Crystal record: CaNbO3 (R-3c)

CaNbO3 was built from SrNbO3 (R-3c) by replacing Sr by Ca.

VASP relaxed the cell in r2SCAN, with PBE PAW potentials (O, Ca_sv, Nb_sv), a 520 eV cutoff, Gaussian smearing of 0.1 eV. A copy was also relaxed with PBEsol (VASP).

Computing times, on virtual CPUs of a shared AMD EPYC server
Method | k-points | One run
r2SCAN (VASP) | 7×7×7 | not given
PBEsol (VASP) | 7×7×7 | not given
TPSS (VASP) | 7×7×7 | not given
TASK (VASP) | 7×7×7 | not given
HSE06 (our DFT code) | 7×7×7 | 42 s on 6 CPUs
PBEsol+DMFT (w2dynamics) | 8×8×8 | not given
One run is the wall time to compute the 10-atom cell from scratch, at fixed geometry with those k-points, plus any analysis of its bands, orbitals and charges, which differs between methods. DMFT's k-points and times are for primitive cells, which can have fewer atoms, and one run covers its bands and all the iterations of its loop.

A machine-learned potential finds that this structure, once disturbed, distorts and gains at least 21 meV per atom. Optical values are for the mean permittivity over polarisations, from direct transitions, broadened by 0.1 eV or more, and lack excitons, local fields and phonons. They have a k-mesh of their own (12×12×12), which can leave them a few per cent off. Free electrons have Gaussian fillings of 0.2 eV here, and an assumed damping of 0.1 eV. In tests on transparent crystals, the index at 589 nm was typically 11% too high in PBEsol and 6% too high in r2SCAN. In tests on known metals, the reflectance of orange or red light was typically 5 points off, but up to 30 in coloured ones such as copper and gold. A good reflector's index mostly follows from the damping, and can be several times off. In tests on known crystals, the index and extinction at 193 nm were typically 0.1 off, and at times 0.6.

Property | r2SCAN | PBEsol
Formation energy (eV/atom) | −3.085 | −2.923
Volume per atom (Å³) | 12.39 | 12.21
Reflectance at 589 nm (%) | 14.4 | 3.2
Refractive index at 589 nm | 0.60 | 0.93
Extinction coefficient at 193 nm | 1.39 | 1.19

It has no band gap in r2SCAN, and the states at the Fermi level are mainly Nb d. It has none in HSE06 either. In GPAW, PBEsol gives a refractive index at 589 nm of 1.04 (while in VASP it gives 0.93). TASK in the program VASP disagrees on the reflectance at 589 nm, giving 51.1%. Dynamical mean-field theory (PBEsol+DMFT in w2dynamics; U = 3.1 eV and J = 0.48 eV on Nb d; a static U of 8 eV on O p) describes the paramagnet at 600 K. Such results depend on U and J, and some true Mott insulators stay metals. The paramagnet is a Fermi liquid. It has a mass enhancement of 1.3 and no large unscreened d moment.

At 0 K, PBEsol finds it unstable, with imaginary vibration at the zone centre (down to 45i cm⁻¹).

The crystal is trigonal (R-3c). Its primitive cell in POSCAR format:
CaNbO3
1.0
2.813 1.6241 4.5198
-2.813 1.6241 4.5198
0 -3.2481 4.5198
O Ca Nb
6 2 2
Direct
0.6731 0.8269 0.25
0.3269 0.1731 0.75
0.25 0.6731 0.8269
0.75 0.3269 0.1731
0.8269 0.25 0.6731
0.1731 0.75 0.3269
0.25 0.25 0.25
0.75 0.75 0.75
0 0 0
0.5 0.5 0.5